Relaxed structures: BiSb3Se2Te4

Sheets with different numbers of (001) layers were taken from layered BiSb3Se2Te4, stacked as in the bulk. Indices refer to the conventional cell of the ordered crystal (Pm). On the hexagonal axes of the simpler crystal in which Sb and Bi aren't told apart, (001) is of the type {0001}. Each sheet stands free in vacuum, and its atoms and in-plane lattice relaxed.

BiSb3Se2Te4 (Pm), relaxed in PBE+D3(BJ) (VASP):
{"group": "Pm", "cell": {"a": 7.308, "b": 4.215, "c": 10.121, "beta": 103.89}, "sites": [["Bi", "1a", 0.8923, 0, 0.68], ["Sb", "1a", 0.1056, 0, 0.3153], ["Sb", "1b", 0.3954, 0.5, 0.6821], ["Sb", "1b", 0.6068, 0.5, 0.3213], ["Se", "1a", 0.4959, 0, 0.4985], ["Se", "1b", 0.0018, 0.5, 0.4954], ["Te", "1a", 0.2935, 0, 0.8601], ["Te", "1a", 0.7134, 0, 0.144], ["Te", "1b", 0.2152, 0.5, 0.1397], ["Te", "1b", 0.7801, 0.5, 0.8635]]}
